Crystal record: K3NbSe4 (R3c)

This crystal was built from K3SbSe4 (R3c) by replacing Sb by Nb.

Method
r2SCAN: meta-GGA DFT (VASP), gave the structure
PBE0@PBE: hybrid DFT (GPAW), at the r2SCAN geometry
PBEsol: plane-wave DFT (VASP), relaxed for itself

Computing times, on virtual CPUs of a shared server
Method | k-points | One run
r2SCAN (VASP) | 4×4×4 | not given
r2SCAN (GPAW) | 4×4×4 | 6.3 min on 8 CPUs
PBEsol (VASP) | 4×4×4 | not given
r2SCAN+rVV10 (VASP) | 4×4×4 | not given
PBE0@PBE (GPAW) | 2×2×2 | 2.5 min on 4 CPUs
One run is the wall time to compute the 16-atom cell from scratch, at fixed geometry with those k-points, plus any analysis of its bands, orbitals and charges, which differs between methods.

Structure
The crystal is trigonal (R3c). Its primitive cell in extended XYZ format, in Å:
16
Lattice="0 6.7907 4.3538 -5.8809 -3.3954 4.3538 5.8809 -3.3954 4.3538" pbc="T T T"
K -3.126 1.146 4.228
K 0.571 -3.28 4.228
K 2.555 2.134 4.228
K -2.555 -4.657 6.405
K 5.31 0.115 6.405
K -2.755 4.541 6.405
Se -4.086 -1.955 5.178
Se 0 0 4.215
Se -0.35 -2.274 7.354
Se 3.736 -2.561 5.178
Se 0.35 4.516 5.178
Se -1.795 1.44 7.354
Se 2.145 0.834 7.354
Se 0 0 10.745
Nb 0 0 0.071
Nb 0 0 6.602

Properties
Band gap (eV): r2SCAN gives 2.04, PBE0@PBE gives 3.52, PBEsol gives 1.70
Formation energy (eV/atom): r2SCAN gives −1.322, PBEsol gives −1.065
Volume per atom (Å³): r2SCAN gives 32.60, PBEsol gives 31.42
Harmonic-mean electron mass (m_e): r2SCAN gives 1.102, PBEsol gives 1.031
Harmonic-mean hole mass (m_e): r2SCAN gives 1.17, PBEsol gives 1.08

In r2SCAN the gap is direct; the valence edge is mainly Se p; the conduction edge is mainly Nb d.

Stability
At 0 K, the machine-learned potential PET-OMat-S finds no imaginary vibration at the zone centre.